Y6PtNi12Al4 (Im-3m)

The starting structure is that of Y6Pt13Ga4 (Im-3m), with the Pt on one of its sites replaced by Ni, and Ga replaced by Al.

Method
VASP relaxed the atoms and the lattice in PBE, with PBE PAW potentials (Al, Ni_pv, Y_sv, Pt), a 520 eV cutoff, Gaussian smearing of 0.1 eV and 4×4×4 k-points along the computed cell's own vectors. The spins are collinear and spin–orbit coupling is left out, so no moment has an orbital part. An atom's moment is the part within a sphere round it, so the atoms' moments needn't add up to the cell's.

Computing times, on virtual CPUs of a shared Intel Xeon server
Method | k-points | Work | Runs | Total CPU time
PBE (VASP) | 4×4×4 | 1 cell of 23 atoms, relaxed | 4 | 4 h
A total includes any relaxation, mostly from another method's geometry, and further runs for band edges, spin states, other properties or references, whose cells and meshes can differ.

The PBE formation energy is against the pure elements, each relaxed by the same method, and has no fitted corrections. In a test on known compounds, such values lay typically 0.05 eV per atom from measured enthalpies, and over 0.18 in one case of ten. It doesn't show whether the crystal is stable against other compounds.

Structure
The crystal is cubic (Im-3m). Its 23-atom cell in POSCAR format:
Y6PtNi12Al4
1.0
-4.514 4.514 4.514
4.514 -4.514 4.514
4.514 4.514 -4.514
Al Ni Y Pt
4 12 6 1
Direct
0.5 0.5 0.5
0.5 0 0
0 0 0.5
0 0.5 0
0.6598 0.3299 0.3299
0.3299 0 0.6701
0 0.3299 0.6701
0.3299 0.6598 0.3299
0.3402 0.6701 0.6701
0.6701 0.3402 0.6701
0 0.6701 0.3299
0.6701 0 0.3299
0.6701 0.3299 0
0.3299 0.3299 0.6598
0.6701 0.6701 0.3402
0.3299 0.6701 0
0 0.3049 0.3049
0.3049 0 0.3049
0 0.6951 0.6951
0.6951 0 0.6951
0.3049 0.3049 0
0.6951 0.6951 0
0 0 0

Spin moments in μB, in the same order of atoms:
PBE: 0.00 0.00 0.00 0.00 0.00 0.00 0.00 0.00 0.00 0.00 0.00 0.00 0.00 0.00 0.00 0.00 0.00 0.00 0.00 0.00 0.00 0.00 0.00

Results
Net spin moment of the 23-atom cell: PBE gives 0.00 μB
Formation energy: PBE gives −0.611 eV/atom
Volume: PBE gives 16.00 Å³ per atom

In PBE the state given has no atom with a moment of 0.1 μB or more, and no gap or one of under 0.1 eV. Its spins started with sizes of 1.5 μB on Ni. The crystal was first relaxed from a start with parallel spins, and two other patterns of signs were then tried at that geometry. Both ended with much the same moments as the first. An order that wasn't tried may lie lower. The relaxation kept the symmetry of the atoms and their starting spins. Any distortions of under 0.02 Å were then averaged out.